Computed properties of Mn4CoRh7Al4 (P-43m)

This crystal was modelled from MnCo2Al (Fm-3m) by replacing 87.5% of the Co by Cu in an ordered pattern, then replacing Cu by Rh.

Method
We optimised the atoms and lattice with plane-wave PBEsol in VASP, keeping the symmetry. For comparison we relaxed it with the machine-learned potential SevenNet-0.

Computing times, on virtual CPUs of a shared Intel Xeon server
Method | k-points | One run
PBEsol (VASP) | 6×6×6 | not given
r2SCAN (VASP) | 6×6×6 | not given
SevenNet-0 | n/a | under 1 s on 1 CPU
PBEsol+DMFT (w2dynamics) | 6×6×6 | 14 min on 16 CPUs
One run is the wall time to compute the 16-atom cell from scratch, at fixed geometry with those k-points, plus any analysis of its bands, orbitals and charges, which differs between methods. DMFT's k-points and times are for primitive cells, which can have fewer atoms, and one run covers its bands and all the iterations of its loop.

The formation energy's elemental references include antiferromagnetic fcc Mn. The density of states is a broadened average over interpolated bands, and can be 20% or more from the value at the Fermi level itself. Bulk Mn4CoRh7Al4 was computed with parallel spins. At its relaxed geometry under PBEsol, one antiparallel start ends about 50 meV per magnetic atom higher, and no other order was tried.

Structure
Cubic, P-43m (No. 215), with a = 5.924 Å
Al 4e (0.248, 0.248, 0.248)
Mn 4e (0.245, 0.245, 0.755)
Co 1a (0, 0, 0)
Rh 3c (0, 1/2, 1/2), 1b (1/2, 1/2, 1/2), 3d (0, 0, 1/2)

Stability
At 0 K, SevenNet-0 finds no imaginary vibration at the zone centre.

Properties
Property | PBEsol | SevenNet-0
Formation energy (eV/atom) | −0.597 | −0.659
Spin moment per atom (μB) | 1.02 | n/a
Volume per atom (Å³) | 12.99 | 13.63
Bulk modulus (GPa) | n/a | 205
Density of states within 0.4 eV of E_F (states/eV per atom) | 0.57 | n/a

It has no band gap in PBEsol, and the states at the Fermi level are mainly Rh d and Mn d. Dynamical mean-field theory (PBEsol+DMFT in w2dynamics; U = 7.3 eV and J = 0.88 eV on Co d; U = 6 eV and J = 0.76 eV on Mn d; U = 4.5 eV and J = 0.67 eV on Rh d) describes the paramagnet at 600 K. Such results depend on U and J. The paramagnet is a bad metal, in which d electrons of Mn scatter too strongly to form quasiparticles, so it has no mass enhancement. It has unscreened d moments of up to 3.8 μB.